Computed properties of Hf3Nb2N5 (R-3m)

This crystal was modelled from Ti3Nb2N5 (R-3m; itself made from TiN by substitution) by replacing Ti by Hf.

How was it computed?
Structure relaxed by PBE in the program VASP. Relaxed separately: the machine-learned potential PET-OMat-S.

Computing times, on virtual CPUs of a shared server
Method | k-points | One run
PBE (VASP) | 11×11×11 | 3.5 min on 6 CPUs
r2SCAN (VASP) | 11×11×11 | 6.1 min on 8 CPUs
PET-OMat-S | n/a | under 1 s on 1 CPU
One run is the wall time to compute the 10-atom cell from scratch, at fixed geometry with those k-points, plus any analysis of its bands, orbitals and charges, which differs between methods.

A machine-learned potential finds that this structure, once disturbed, distorts and gains at least 18 meV per atom. The density of states is a broadened average over interpolated bands, and can be 20% or more from the value at the Fermi level itself.

What does the calculation predict?
Property | PBE | PET-OMat-S
Formation energy (eV/atom) | −1.454 | −1.462
Volume per atom (Å³) | 11.31 | 11.41
Bulk modulus (GPa) | n/a | 262
Density of states at E_F (states/eV per atom) | 0.36 | n/a

It has no band gap in PBE, and the states at the Fermi level are mainly Nb d and Hf d.

What is known of its stability?
At 0 K, PET-OMat-S finds it unstable, with imaginary vibration in a supercell of 40 atoms (down to 217i cm⁻¹).

Where are the atoms?
The crystal is trigonal (R-3m). Its primitive cell in fractional coordinates:
a, b, c = 3.17, 3.17, 13.119 Å; α, β, γ = 96.94°, 96.94°, 60°
N 0.1008 0.1008 0.3023
N 0.7009 0.7009 0.1027
N 0.2991 0.2991 0.8973
N 0.8992 0.8992 0.6977
N 0.5 0.5 0.5
Hf 0.4016 0.4016 0.2047
Hf 0 0 0
Hf 0.5984 0.5984 0.7953
Nb 0.8002 0.8002 0.4007
Nb 0.1998 0.1998 0.5993